Relaxed structures: GeSi2O6

A uniaxial stress strained GeSi2O6 along [001]. Positive strain is tensile. Indices refer to the conventional cell of the ordered crystal (C2). On the hexagonal axes of the simpler crystal in which Si and Ge aren't told apart, [001] is of the type <0001>. The atoms and the rest of the lattice relaxed, so that the only stress is the imposed one.

GeSi2O6 (C2), -1% uniaxial strain along [001], relaxed in PBEsol (Quantum ESPRESSO):
{"group": "C2", "cell": {"a": 8.688, "b": 4.928, "c": 5.45, "beta": 90.64}, "sites": [["Ge", "2b", 0, 0.5364, 0.5], ["O", "4c", 0.0628, 0.3311, 0.2605], ["O", "4c", 0.1468, 0.7459, 0.6096], ["O", "4c", 0.2118, 0.9239, 0.0596], ["Si", "4c", 0.2297, 0.231, 0.1633]]}

GeSi2O6 (C2), +1% uniaxial strain along [001], relaxed in PBEsol (Quantum ESPRESSO):
{"group": "C2", "cell": {"a": 8.633, "b": 4.918, "c": 5.56, "beta": 90.64}, "sites": [["Ge", "2b", 0, 0.5334, 0.5], ["O", "4c", 0.063, 0.3309, 0.2625], ["O", "4c", 0.1463, 0.7432, 0.6129], ["O", "4c", 0.2113, 0.9271, 0.055], ["Si", "4c", 0.2304, 0.2321, 0.1628]]}

GeSi2O6 (C2), +2% uniaxial strain along [001], relaxed in PBEsol (Quantum ESPRESSO):
{"group": "C2", "cell": {"a": 8.61, "b": 4.914, "c": 5.615, "beta": 90.64}, "sites": [["Ge", "2b", 0, 0.5319, 0.5], ["O", "4c", 0.0633, 0.3307, 0.2638], ["O", "4c", 0.1459, 0.7417, 0.6147], ["O", "4c", 0.2111, 0.929, 0.0526], ["Si", "4c", 0.2308, 0.2327, 0.1626]]}

GeSi2O6 (C2), +2% uniaxial strain along [001], other dimensions held, relaxed in PBEsol (Quantum ESPRESSO):
{"group": "C2", "cell": {"a": 8.654, "b": 4.928, "c": 5.615, "beta": 90.69}, "sites": [["Ge", "2b", 0, 0.5308, 0.5], ["O", "4c", 0.0648, 0.3299, 0.2653], ["O", "4c", 0.1448, 0.7403, 0.6157], ["O", "4c", 0.2116, 0.9312, 0.0513], ["Si", "4c", 0.2314, 0.2333, 0.1628]]}
